Relaxed structures: NbMoS4

One point defect at a time was put into NbMoS4: S vacancy (site 3 of 4); Nb vacancy; S interstitial. The perfect cell has 24 atoms. Its lattice was held, and the atoms relaxed.

A neutral S vacancy (site 3 of 4) in NbMoS4 (R3m), 24-atom cell, relaxed in PBE+D3(BJ) (VASP):
{"group": "R3m", "cell": {"a": 6.455, "c": 35.228}, "sites": [["Mo", "3a", 0, 0, 0.4995], ["Mo", "9b", 0.1674, 0.3348, 0.8335], ["Nb", "3a", 0, 0, 0.9996], ["Nb", "9b", 0.001, 0.5005, 0.9998], ["S", "3a", 0, 0, 0.1246], ["S", "3a", 0, 0, 0.6214], ["S", "3a", 0, 0, 0.7114], ["S", "9b", 0.0007, 0.5004, 0.7116], ["S", "9b", 0.003, 0.5015, 0.21], ["S", "9b", 0.1672, 0.3344, 0.9545], ["S", "9b", 0.1701, 0.3402, 0.4564]]}

A neutral Nb vacancy in NbMoS4 (R3m), 24-atom cell, relaxed in PBE+D3(BJ) (VASP):
{"group": "R3m", "cell": {"a": 6.455, "c": 35.228}, "sites": [["Mo", "3a", 0, 0, 0.4997], ["Mo", "9b", 0.1667, 0.3335, 0.8332], ["Nb", "9b", 0.0108, 0.5054, 0.9993], ["S", "3a", 0, 0, 0.123], ["S", "3a", 0, 0, 0.2102], ["S", "3a", 0, 0, 0.6219], ["S", "3a", 0, 0, 0.7102], ["S", "9b", 0.0004, 0.5002, 0.622], ["S", "9b", 0.0008, 0.5004, 0.2101], ["S", "9b", 0.167, 0.3341, 0.4563], ["S", "9b", 0.1726, 0.3451, 0.0454]]}

A neutral S interstitial in NbMoS4 (R3m), 24-atom cell, relaxed in PBE+D3(BJ) (VASP):
25
Lattice="6.455 0 0 -3.2275 -5.5902 0 3.2275 1.8634 -11.7427" pbc="T T T"
Nb 3.162 -3.735 -11.6
Nb 4.75 -0.984 -11.6
Nb 7.976 -0.954 -11.643
S 6.404 -1.949 -10.102
S 4.75 0.909 -10.108
S 8.052 0.906 -10.102
S 3.138 -1.887 -10.034
S 1.625 -2.87 -7.475
S 4.849 -2.875 -7.468
S 3.233 -0.085 -7.475
S 6.469 -0.084 -7.485
Mo 4.854 0.849 -5.959
Mo 0.008 -1.946 -5.941
Mo 3.241 -1.947 -5.933
Mo 1.624 0.853 -5.941
S 1.624 -2.893 -4.422
S 4.855 -2.878 -4.393
S 3.253 -0.073 -4.422
S 6.451 -0.073 -4.421
S 0.82 -1.677 -1.875
S 1.797 0.015 -1.875
S -0.062 -3.766 -1.46
S 3.094 -3.669 -1.54
S 4.659 -0.958 -1.54
Nb 6.393 -0.039 -0.048
